Computed properties of NiIn4AuSn4 (C2)

This crystal was derived from CuIn4AuSn4 (C2; itself made from AuSn4 by substitution) by replacing Cu by Ni.

How was it computed?
PBEsol: plane-wave DFT (GPAW), gave the structure
PET-OMat-S: machine-learned potential, relaxed for itself
PBE: plane-wave DFT (VASP), relaxed for itself

Computing times, on virtual CPUs of a shared server
Method | k-points | One run
PBEsol (GPAW) | 5×5×5 | 91 s on 8 CPUs
PBE (VASP) | 5×5×5 | not given
LAK (VASP) | 5×5×5 | not given
PET-OMat-S | n/a | under 1 s on 1 CPU
One run is the wall time to compute the 10-atom cell from scratch, at fixed geometry with those k-points, plus any analysis of its bands, orbitals and charges, which differs between methods.

The density of states is a broadened average over interpolated bands, and can be 20% or more from the value at the Fermi level itself. The orbitals' densities at the program's own Fermi level add up to more than the PBEsol density of states. Two such values in three are over 10% too low, and some by half. The properties listed below are for a state with no moment on Ni.

What does the calculation predict?
Property | PBEsol | PET-OMat-S | PBE
Formation energy (eV/atom) | −0.138 | −0.110 | −0.099
Volume per atom (Å³) | 23.00 | 24.40 | 24.54
Bulk modulus (GPa) | n/a | 51 | n/a
Density of states at E_F (states/eV per atom) | 0.26 | n/a | 0.30

It has no band gap in PBEsol.

What is known of its stability?
At 0 K, PET-OMat-S finds no imaginary vibration in a supercell of 80 atoms.

Where are the atoms?
The crystal is monoclinic (C2). Its primitive cell in JSON:
{"lattice_angstrom": [[3.1759, -5.733, 0.0031], [3.1759, 5.733, 0.0031], [0.005, 0.0, 6.3154]], "species": ["Ni", "In", "In", "In", "In", "Sn", "Sn", "Sn", "Sn", "Au"], "fractional": [[0.0024, 0.9976, 0.0], [0.9732, 0.6967, 0.6908], [0.3033, 0.0268, 0.3092], [0.4445, 0.1765, 0.8292], [0.8235, 0.5555, 0.1708], [0.5652, 0.7955, 0.8449], [0.2045, 0.4348, 0.1551], [0.0345, 0.2761, 0.6785], [0.7239, 0.9655, 0.3215], [0.5056, 0.4944, 0.5]]}